Relaxed structures: CdO

Biaxial strain was applied to CdO in the (111) plane. Positive strain is tensile. The atoms and the rest of the lattice relaxed, so that the only stress is the imposed one.

CdO (Fm-3m), -1.5% biaxial strain in the (111) plane, relaxed in PBEsol (our DFT code):
{"group": "R-3m", "cell": {"a": 3.267, "c": 8.257}, "sites": [["Cd", "3a", 0, 0, 0], ["O", "3b", 0, 0, 0.5]]}

CdO (Fm-3m), -1.5% biaxial strain in the (111) plane, relaxed in PBE+D3(BJ) (CP2K):
{"group": "R-3m", "cell": {"a": 3.31, "c": 8.359}, "sites": [["Cd", "3a", 0, 0, 0], ["O", "3b", 0, 0, 0.5]]}

CdO (Fm-3m), -0.75% biaxial strain in the (111) plane, relaxed in PBEsol (our DFT code):
{"group": "R-3m", "cell": {"a": 3.292, "c": 8.19}, "sites": [["Cd", "3a", 0, 0, 0], ["O", "3b", 0, 0, 0.5]]}

CdO (Fm-3m), -0.75% biaxial strain in the (111) plane, relaxed in PBE+D3(BJ) (CP2K):
{"group": "R-3m", "cell": {"a": 3.335, "c": 8.294}, "sites": [["Cd", "3a", 0, 0, 0], ["O", "3b", 0, 0, 0.5]]}

CdO (Fm-3m), +0.75% biaxial strain in the (111) plane, relaxed in PBEsol (our DFT code):
{"group": "R-3m", "cell": {"a": 3.341, "c": 8.057}, "sites": [["Cd", "3a", 0, 0, 0], ["O", "3b", 0, 0, 0.5]]}

CdO (Fm-3m), +0.75% biaxial strain in the (111) plane, relaxed in PBE+D3(BJ) (CP2K):
{"group": "R-3m", "cell": {"a": 3.385, "c": 8.164}, "sites": [["Cd", "3a", 0, 0, 0], ["O", "3b", 0, 0, 0.5]]}

CdO (Fm-3m), +1.5% biaxial strain in the (111) plane, relaxed in PBEsol (our DFT code):
{"group": "R-3m", "cell": {"a": 3.366, "c": 7.991}, "sites": [["Cd", "3a", 0, 0, 0], ["O", "3b", 0, 0, 0.5]]}

CdO (Fm-3m), +1.5% biaxial strain in the (111) plane, relaxed in r2SCAN (our DFT code):
{"group": "R-3m", "cell": {"a": 3.378, "c": 8.024}, "sites": [["Cd", "3a", 0, 0, 0], ["O", "3b", 0, 0, 0.5]]}

CdO (Fm-3m), +1.5% biaxial strain in the (111) plane, relaxed in PBE+D3(BJ) (CP2K):
{"group": "R-3m", "cell": {"a": 3.411, "c": 8.099}, "sites": [["Cd", "3a", 0, 0, 0], ["O", "3b", 0, 0, 0.5]]}

CdO (Fm-3m), +1.5% biaxial strain in the (111) plane, other dimensions held, relaxed in PBEsol (our DFT code):
{"group": "R-3m", "cell": {"a": 3.366, "c": 8.124}, "sites": [["Cd", "3a", 0, 0, 0], ["O", "3b", 0, 0, 0.5]]}

CdO (Fm-3m), +1.5% biaxial strain in the (111) plane, other dimensions held, relaxed in PBE+D3(BJ) (CP2K):
{"group": "R-3m", "cell": {"a": 3.411, "c": 8.231}, "sites": [["Cd", "3a", 0, 0, 0], ["O", "3b", 0, 0, 0.5]]}
